PtPdPb (C2/m)

This crystal was derived from PtPdIn (C2/m) by replacing In by Pb.

How was it computed?
We optimised the atoms and lattice with plane-wave r2SCAN, keeping the symmetry. For comparison we relaxed it with the hybrid HSE06, PBEsol and r2SCAN+SOC.

Computing times, on virtual CPUs of a shared AMD EPYC server
Method | k-points | One run
r2SCAN | 10×10×7 | 2.6 min on 1 CPU
PBEsol | 10×10×7 | 68 s on 1 CPU
r2SCAN+SOC | 10×10×7 | 3.9 min on 6 CPUs
HSE06 | 8×8×6 | 3.3 min on 6 CPUs
One run is the wall time to compute the 6-atom cell from scratch, at fixed geometry with those k-points, plus any analysis of its bands, orbitals and charges, which differs between methods.

HSE06 tends to make a metal's bands too wide and its moments too large, so a GGA is often nearer to measurement. The density of states is a broadened average over interpolated bands, and can be 20% or more from the value at the Fermi level itself.

Where are the atoms?
The crystal is monoclinic (C2/m). Its primitive cell in extended XYZ format, in Å:
6
Lattice="-2.0465 -1.1383 4.8145 2.0465 -1.1383 4.8145 0 5.6408 -0.1369" pbc="T T T"
Pd 0 0.298 3.1
Pd 0 3.067 6.392
Pb 0 3.144 3.345
Pb 0 0.22 6.147
Pt 0 0 0
Pt 0 2.82 -0.068

What does the calculation predict?
Property | r2SCAN | HSE06 | PBEsol | r2SCAN+SOC
Formation energy (eV/atom) | −0.172 | −0.306 | −0.127 | −0.110
Volume per atom (Å³) | 18.42 | 18.19 | 17.88 | 18.40
Bulk modulus (GPa) | n/a | 128 | 140 | n/a
Density of states at E_F (states/eV per atom) | 0.36 | 0.33 | 0.39 | 0.36
Shear modulus (GPa) | n/a | 29 | 32 | n/a
Debye temperature from elasticity (K) | n/a | 176 | 183 | n/a
Highest phonon at Γ (cm⁻¹) | 147 | 148 | 153 | n/a

It has no band gap in r2SCAN. It has none in HSE06 either.

What is known of its stability?
At 0 K, r2SCAN finds no imaginary vibration at the zone centre, though the machine-learned potential PET-OMat-S finds a vibration that is very soft or unstable.